Relaxed structures: La8Ge5Bi

One point defect at a time was put into La8Ge5Bi: Ge vacancy (site 1 of 2); La vacancy (10-fold site). The perfect cell has 28 atoms. Its lattice was held, and the atoms relaxed.

La8Ge5Bi (I-4), relaxed in r2SCAN:
{"group": "I-4", "cell": {"a": 9.5, "c": 9.44}, "sites": [["Bi", "2c", 0, 0.5, 0.25], ["Ge", "2a", 0, 0, 0], ["Ge", "8g", 0.127, 0.2496, 0.624], ["La", "8g", 0.0649, 0.3119, 0.9359], ["La", "8g", 0.0688, 0.1705, 0.3129]]}

La8Ge5Bi (I-4), relaxed in PBEsol:
{"group": "I-4", "cell": {"a": 9.321, "c": 9.293}, "sites": [["Bi", "2c", 0, 0.5, 0.25], ["Ge", "2a", 0, 0, 0], ["Ge", "8g", 0.1278, 0.2504, 0.6228], ["La", "8g", 0.0696, 0.315, 0.938], ["La", "8g", 0.0712, 0.1678, 0.3095]]}

La8Ge5Bi (I-4), relaxed in r2SCAN+SOC:
{"group": "I-4", "cell": {"a": 9.496, "c": 9.439}, "sites": [["Bi", "2c", 0, 0.5, 0.25], ["Ge", "2a", 0, 0, 0], ["Ge", "8g", 0.1269, 0.2497, 0.624], ["La", "8g", 0.0651, 0.312, 0.9358], ["La", "8g", 0.0688, 0.1706, 0.3128]]}

A neutral Ge vacancy (site 1 of 2) in La8Ge5Bi (I-4), 28-atom cell, relaxed in r2SCAN:
{"group": "P-4", "cell": {"a": 9.5, "c": 9.44}, "sites": [["Bi", "2g", 0, 0.5, 0.2559], ["Ge", "1d", 0.5, 0.5, 0.5], ["Ge", "4h", 0.1277, 0.2457, 0.6323], ["Ge", "4h", 0.2462, 0.6293, 0.8792], ["La", "4h", 0.0659, 0.3152, 0.9421], ["La", "4h", 0.0768, 0.1716, 0.3244], ["La", "4h", 0.1866, 0.5604, 0.5678], ["La", "4h", 0.3284, 0.569, 0.1885]]}

A neutral Ge vacancy (site 1 of 2) in La8Ge5Bi (I-4), 28-atom cell, relaxed in PBEsol:
{"group": "P-4", "cell": {"a": 9.321, "c": 9.293}, "sites": [["Bi", "2g", 0, 0.5, 0.2558], ["Ge", "1d", 0.5, 0.5, 0.5], ["Ge", "4h", 0.1293, 0.2445, 0.6311], ["Ge", "4h", 0.2447, 0.6271, 0.8804], ["La", "4h", 0.0705, 0.3171, 0.9446], ["La", "4h", 0.0815, 0.1707, 0.3204], ["La", "4h", 0.1839, 0.5659, 0.5652], ["La", "4h", 0.3319, 0.5701, 0.1916]]}

A neutral Ge vacancy (site 1 of 2) in La8Ge5Bi (I-4), 28-atom cell, relaxed in r2SCAN+SOC:
{"group": "P-4", "cell": {"a": 9.496, "c": 9.439}, "sites": [["Bi", "2g", 0, 0.5, 0.2559], ["Ge", "1d", 0.5, 0.5, 0.5], ["Ge", "4h", 0.1277, 0.2458, 0.6323], ["Ge", "4h", 0.2462, 0.6293, 0.8792], ["La", "4h", 0.066, 0.315, 0.9421], ["La", "4h", 0.0767, 0.1716, 0.3243], ["La", "4h", 0.1866, 0.5605, 0.5678], ["La", "4h", 0.3284, 0.569, 0.1886]]}

A neutral La vacancy (10-fold site) in La8Ge5Bi (I-4), 28-atom cell, relaxed in r2SCAN:
27
Lattice="0 0 9.4402 -9.5002 0 0 0 -9.5002 0" pbc="T T T"
La -8.754 -6.464 0.534
La -0.661 -2.959 0.623
Ge -2.384 -5.91 1.121
Ge -7.16 -3.564 1.383
La -5.403 -6.398 1.792
La -4.114 -3.088 1.804
Bi -4.735 -9.494 2.355
La -7.845 -0.684 2.836
La -1.632 -8.806 2.913
Ge -8.286 -7.11 3.54
Ge -1.288 -2.317 3.548
La -1.675 -5.34 4.101
La -7.561 -4.175 4.435
Ge -4.609 -4.803 4.604
La -4.179 -1.812 5.35
La -5.331 -7.765 5.351
Ge -7.19 -1.078 5.739
Ge -2.343 -8.329 5.836
La -8.806 -7.864 6.487
La -0.706 -1.648 6.476
Bi -0.128 -4.761 7.135
La -3.515 -5.202 7.686
Ge -5.939 -7.381 8.325
Ge -3.441 -2.221 8.316
La -6.555 -1.021 8.719
La -2.954 -8.74 8.807
Ge -9.463 -9.496 9.422

A neutral La vacancy (10-fold site) in La8Ge5Bi (I-4), 28-atom cell, relaxed in PBEsol:
27
Lattice="0 0 9.293 -9.3208 0 0 0 -9.3208 0" pbc="T T T"
La -8.52 -6.307 0.505
La -0.704 -2.918 0.597
Ge -2.323 -5.79 1.102
Ge -7.04 -3.516 1.356
La -5.302 -6.249 1.81
La -4.018 -3.053 1.814
Bi -4.647 -9.316 2.288
La -1.568 -8.607 2.823
La -7.727 -0.683 2.758
Ge -8.107 -6.977 3.491
Ge -1.256 -2.273 3.5
La -1.604 -5.269 4.054
La -7.438 -4.071 4.4
Ge -4.517 -4.716 4.544
La -4.054 -1.739 5.239
La -5.26 -7.66 5.253
Ge -7.046 -1.08 5.632
Ge -2.304 -8.141 5.726
La -8.617 -7.754 6.403
La -0.723 -1.581 6.392
Bi -0.148 -4.677 7.037
La -3.514 -5.101 7.559
Ge -5.843 -7.274 8.218
Ge -3.382 -2.157 8.201
La -6.417 -1.075 8.588
La -2.904 -8.519 8.677
Ge -9.282 -9.313 9.258

A neutral La vacancy (10-fold site) in La8Ge5Bi (I-4), 28-atom cell, relaxed in r2SCAN+SOC:
27
Lattice="0 0 9.4389 -9.4964 0 0 0 -9.4964 0" pbc="T T T"
La -8.75 -6.462 0.535
La -0.661 -2.956 0.625
Ge -2.383 -5.907 1.12
Ge -7.155 -3.563 1.382
La -5.401 -6.396 1.792
La -4.112 -3.086 1.804
Bi -4.732 -9.49 2.356
La -7.841 -0.685 2.835
La -1.63 -8.801 2.913
Ge -8.282 -7.108 3.54
Ge -1.288 -2.315 3.548
La -1.675 -5.339 4.098
La -7.558 -4.172 4.432
Ge -4.607 -4.802 4.603
La -5.33 -7.762 5.351
La -4.175 -1.813 5.35
Ge -7.186 -1.08 5.739
Ge -2.341 -8.322 5.835
La -8.801 -7.862 6.487
La -0.706 -1.646 6.475
Bi -0.13 -4.76 7.135
La -3.523 -5.199 7.685
Ge -5.938 -7.378 8.324
Ge -3.439 -2.22 8.315
La -6.552 -1.023 8.715
La -2.952 -8.735 8.805
Ge -9.459 -9.492 9.421
